Relaxed structures: Pb2P2O7

Biaxial strain was applied to Pb2P2O7 in the (001) plane. Positive strain is tensile. The atoms and the rest of the lattice relaxed, so that the only stress is the imposed one.

Pb2P2O7 (P21/c), unstable to distortion according to a learned potential, relaxed in PBEsol (VASP):
{"group": "P2_1/c", "cell": {"a": 5.119, "b": 10.163, "c": 7.139, "beta": 113.07}, "sites": [["O", "2a", 0, 0, 0], ["O", "4e", 0.1114, 0.7155, 0.6898], ["O", "4e", 0.1157, 0.0403, 0.694], ["O", "4e", 0.401, 0.1552, 0.0354], ["P", "4e", 0.1148, 0.1063, 0.8865], ["Pb", "4e", 0.3504, 0.6338, 0.0942]]}

Pb2P2O7 (P21/c), +1.5% biaxial strain in the (001) plane, relaxed in PBEsol (VASP):
{"group": "P2_1/c", "cell": {"a": 5.196, "b": 10.314, "c": 7.128, "beta": 113.32}, "sites": [["O", "2a", 0, 0, 0], ["O", "4e", 0.113, 0.7127, 0.69], ["O", "4e", 0.1152, 0.0403, 0.695], ["O", "4e", 0.3945, 0.1552, 0.0365], ["P", "4e", 0.1126, 0.1058, 0.8873], ["Pb", "4e", 0.3425, 0.6338, 0.0958]]}

Pb2P2O7 (P21/c), +3% biaxial strain in the (001) plane, relaxed in PBEsol (VASP):
{"group": "P2_1/c", "cell": {"a": 5.273, "b": 10.467, "c": 7.149, "beta": 113.85}, "sites": [["O", "2a", 0, 0, 0], ["O", "4e", 0.1117, 0.039, 0.6961], ["O", "4e", 0.1137, 0.7098, 0.6904], ["O", "4e", 0.3897, 0.1537, 0.0367], ["P", "4e", 0.1102, 0.1046, 0.8877], ["Pb", "4e", 0.3339, 0.6338, 0.099]]}

Pb2P2O7 (P21/c), +4.5% biaxial strain in the (001) plane, relaxed in PBEsol (VASP):
{"group": "P2_1/c", "cell": {"a": 5.349, "b": 10.619, "c": 7.192, "beta": 114.54}, "sites": [["O", "2a", 0, 0, 0], ["O", "4e", 0.1074, 0.0368, 0.6974], ["O", "4e", 0.1138, 0.7067, 0.6915], ["O", "4e", 0.3857, 0.1513, 0.0365], ["P", "4e", 0.1078, 0.1028, 0.8878], ["Pb", "4e", 0.3249, 0.6343, 0.1031]]}

Pb2P2O7 (P21/c), +4.5% biaxial strain in the (001) plane, other dimensions held, relaxed in PBEsol (VASP):
{"group": "P2_1/c", "cell": {"a": 5.35, "b": 10.619, "c": 7.19, "beta": 113.99}, "sites": [["O", "2a", 0, 0, 0], ["O", "4e", 0.1098, 0.0373, 0.6979], ["O", "4e", 0.1125, 0.7069, 0.6909], ["O", "4e", 0.3843, 0.1515, 0.0368], ["P", "4e", 0.1085, 0.1031, 0.8881], ["Pb", "4e", 0.3249, 0.6343, 0.1036]]}
